Nb3TeCl7 (P3m1)

This crystal was modelled from Nb3TeI7 (P3m1) by replacing I by Cl.

How was it computed?
We optimised the atoms and lattice with plane-wave r2SCAN+D3(BJ) in VASP, keeping the symmetry. We then ran the hybrid HSE06+D3(BJ) (VASP) on the result. For comparison we relaxed it with rev-vdW-DF2 (VASP).

Computing times, on virtual CPUs of a shared Intel Xeon server
Method | k-points | One run
r2SCAN+D3(BJ) (VASP) | 4×4×4 | not given
r2SCAN+D3(BJ) (GPAW) | 4×4×4 | 11 min on 8 CPUs
rev-vdW-DF2 (VASP) | 4×4×4 | not given
r2SCAN+rVV10 (VASP) | 4×4×4 | not given
TASK (VASP) | 4×4×4 | not given
RS-DDH (VASP) | 2×2×2 | not given
HSE06+D3(BJ) (VASP) | 2×2×2 | not given
PBEsol+DMFT (w2dynamics) | 6×6×6 | not given
One run is the wall time to compute the 11-atom cell from scratch, at fixed geometry with those k-points, plus any analysis of its bands, orbitals and charges, which differs between methods. One run of RS-DDH (VASP) leaves out the run for its permittivity. DMFT's k-points and times are for primitive cells, which can have fewer atoms, and one run covers its bands and all the iterations of its loop.

Spin-orbit coupling is left out of the properties listed below, though the crystal holds Te.

Where are the atoms?
The crystal is trigonal (P3m1). Its primitive cell in fractional coordinates:
a, b, c = 6.876, 6.876, 6.596 Å; α, β, γ = 90°, 90°, 120°
Nb 0.1401 0.8599 0.997
Nb 0.1401 0.2802 0.997
Nb 0.7198 0.8599 0.997
Te 0 0 0.3171
Cl 0.3333 0.6667 0.7871
Cl 0.4995 0.5005 0.1948
Cl 0.4995 0.999 0.1948
Cl 0.001 0.5005 0.1948
Cl 0.8327 0.1673 0.7609
Cl 0.8327 0.6654 0.7609
Cl 0.3346 0.1673 0.7609

What does the calculation predict?
Property | r2SCAN+D3(BJ) | HSE06+D3(BJ) | rev-vdW-DF2
Band gap (eV) | 0.90 | 1.61 | 0.69
Formation energy (eV/atom) | −1.493 | n/a | −1.376
Volume per atom (Å³) | 24.55 | n/a | 24.31
Harmonic-mean electron mass (m_e) | 1.973 | n/a | 1.858
Harmonic-mean hole mass (m_e) | 4.10 | n/a | n/a

In r2SCAN+D3(BJ) the gap is direct; the valence edge is mainly Nb d; the conduction edge is mainly Nb d. Dynamical mean-field theory (PBEsol+DMFT in w2dynamics; U = 3.1 eV and J = 0.48 eV on Nb d; a static U of 4 eV on Cl p and 2 eV on Te p) describes the paramagnet at 600 K. Such results depend on U and J, and a gap is typically 0.6 eV off. The paramagnet is an insulator, whose states are 85% Nb d just below the gap and 76% just above. It has a gap of about 0.4 eV and no large unscreened d moment.

What is known of its stability?
At 0 K, the machine-learned potential SevenNet-l3i5+D3(BJ) finds no imaginary vibration at the zone centre.